Relaxed structures: Si4Ge3Sn

One point defect at a time was put into Si4Ge3Sn: Si vacancy (next to 4 Ge); Sn vacancy; Ge interstitial. The perfect cell has 32 atoms. Its lattice was held, and the atoms relaxed.

Si4Ge3Sn (P3m1), relaxed in PBE:
{"group": "P3m1", "cell": {"a": 4.024, "c": 13.308}, "sites": [["Ge", "1a", 0, 0, 0.0962], ["Ge", "1b", "1/3", "2/3", 0.6688], ["Ge", "1b", "1/3", "2/3", 0.8556], ["Si", "1a", 0, 0, 0.3892], ["Si", "1a", 0, 0, 0.9141], ["Si", "1c", "2/3", "1/3", 0.1554], ["Si", "1c", "2/3", "1/3", 0.335], ["Sn", "1a", 0, 0, 0.5857]]}

A neutral Si vacancy (next to 4 Ge) in Si4Ge3Sn (P3m1), 32-atom cell, relaxed in PBE:
{"group": "P3m1", "cell": {"a": 8.047, "c": 13.308}, "sites": [["Ge", "1a", 0, 0, 0.9272], ["Ge", "1c", "2/3", "1/3", 0.1412], ["Ge", "1c", "2/3", "1/3", 0.3286], ["Ge", "3d", 0.1615, 0.323, 0.1376], ["Ge", "3d", 0.1676, 0.3351, 0.3242], ["Ge", "3d", 0.5012, 0.0025, 0.9032], ["Si", "1a", 0, 0, 0.6105], ["Si", "1b", "1/3", "2/3", 0.6659], ["Si", "1b", "1/3", "2/3", 0.8462], ["Si", "3d", 0.0013, 0.5007, 0.085], ["Si", "3d", 0.3254, 0.1627, 0.8491], ["Si", "3d", 0.3312, 0.1656, 0.668], ["Si", "3d", 0.5004, 0.0008, 0.6122], ["Sn", "1a", 0, 0, 0.4132], ["Sn", "3d", 0.5002, 0.0004, 0.4143]]}

A neutral Sn vacancy in Si4Ge3Sn (P3m1), 32-atom cell, relaxed in PBE:
{"group": "P3m1", "cell": {"a": 8.047, "c": 13.308}, "sites": [["Ge", "1a", 0, 0, 0.9008], ["Ge", "1c", "2/3", "1/3", 0.1466], ["Ge", "1c", "2/3", "1/3", 0.3337], ["Ge", "3d", 0.1235, 0.247, 0.3395], ["Ge", "3d", 0.1639, 0.3278, 0.1501], ["Ge", "3d", 0.5001, 0.0002, 0.9053], ["Si", "1a", 0, 0, 0.0821], ["Si", "1a", 0, 0, 0.6045], ["Si", "1b", "1/3", "2/3", 0.6652], ["Si", "1b", "1/3", "2/3", 0.8458], ["Si", "3d", 0.0013, 0.5006, 0.6068], ["Si", "3d", 0.0018, 0.5009, 0.0901], ["Si", "3d", 0.3316, 0.1658, 0.6598], ["Si", "3d", 0.3328, 0.1664, 0.8426], ["Sn", "3d", 0.0229, 0.5115, 0.408]]}

A neutral Ge interstitial in Si4Ge3Sn (P3m1), 32-atom cell, relaxed in PBE:
33
Lattice="8.0473 0 0 -4.0236 6.9691 0 0 0 13.308" pbc="T T T"
Si 7.979 0.006 1.112
Si 6.006 3.422 1.112
Si -0.027 6.954 1.144
Si 1.951 3.45 1.239
Ge -2.073 5.772 1.809
Ge 4 2.313 1.937
Ge 1.991 5.792 1.937
Ge -0.067 2.284 2.037
Ge 1.981 0.55 3.793
Ge -0.545 4.925 3.793
Ge 4.013 2.462 4.436
Ge 2.127 5.729 4.436
Ge -0.491 2.04 4.564
Sn 1.714 3.313 5.488
Sn 4.122 0.057 5.562
Sn -2.256 3.973 5.682
Sn -3.723 6.513 5.682
Si 1.977 3.465 8.118
Si 6.002 3.477 8.225
Si -0.058 6.936 8.179
Si 4 6.944 8.225
Si 5.991 1.136 8.835
Si 1.975 1.164 8.902
Si -0.016 4.613 8.902
Si 3.974 4.618 8.924
Si 6.017 1.151 11.209
Si 1.992 1.145 11.283
Si -0.024 4.638 11.283
Si 3.959 4.609 11.3
Ge 4.028 0.002 12.039
Ge 6.002 3.46 12.016
Ge 3.985 6.952 12.016
Ge 1.955 3.452 12.117
